Relaxed structures: Ta2O5

In Ta2O5, every O atom was replaced by S or Se. Each began in the structure of Ta2O5, and the atoms and the lattice relaxed within its symmetry.

Ta2Se5 (Pmm2), unstable to distortion according to a learned potential, relaxed in PBEsol (VASP):
{"group": "Pmm2", "cell": {"a": 4.874, "b": 9.266, "c": 7.905}, "sites": [["Se", "1a", 0, 0, 0.1092], ["Se", "1b", 0, 0.5, 0.8468], ["Se", "1c", 0.5, 0, 0.4343], ["Se", "1d", 0.5, 0.5, 0.5375], ["Se", "2g", 0, 0.162, 0.7111], ["Se", "2g", 0, 0.2792, 0.3359], ["Se", "2h", 0.5, 0.3031, 0.0537], ["Ta", "1a", 0, 0, 0.4402], ["Ta", "1b", 0, 0.5, 0.5251], ["Ta", "2g", 0, 0.2544, 0.9897]]}
